Relaxed structures: GeI2

In GeI2, one Ge atom in 9 was replaced by Mg or Ga. All runs used one cell of 27 atoms, in which the atoms and the lattice relaxed.

Mg substituting for Ge in GeI2 (P-3m1), 1 in 9, relaxed in rev-vdW-DF2 (VASP):
{"group": "R-3m", "cell": {"a": 12.712, "c": 20.756}, "sites": [["Ge", "6c", 0, 0, 0.333], ["Ge", "18f", 0, 0.3335, 0], ["I", "18h", 0.1083, 0.2167, 0.9171], ["I", "18h", 0.111, 0.222, 0.5818], ["I", "18h", 0.111, 0.5555, 0.9148], ["Mg", "3a", 0, 0, 0]]}

Ga substituting for Ge in GeI2 (P-3m1), 1 in 9, relaxed in rev-vdW-DF2 (VASP):
{"group": "R-3m", "cell": {"a": 12.699, "c": 20.676}, "sites": [["Ga", "3a", 0, 0, 0], ["Ge", "6c", 0, 0, 0.3335], ["Ge", "18f", 0, 0.3322, 0], ["I", "18h", 0.1103, 0.2206, 0.9137], ["I", "18h", 0.1105, 0.5553, 0.9152], ["I", "18h", 0.111, 0.5555, 0.2481]]}
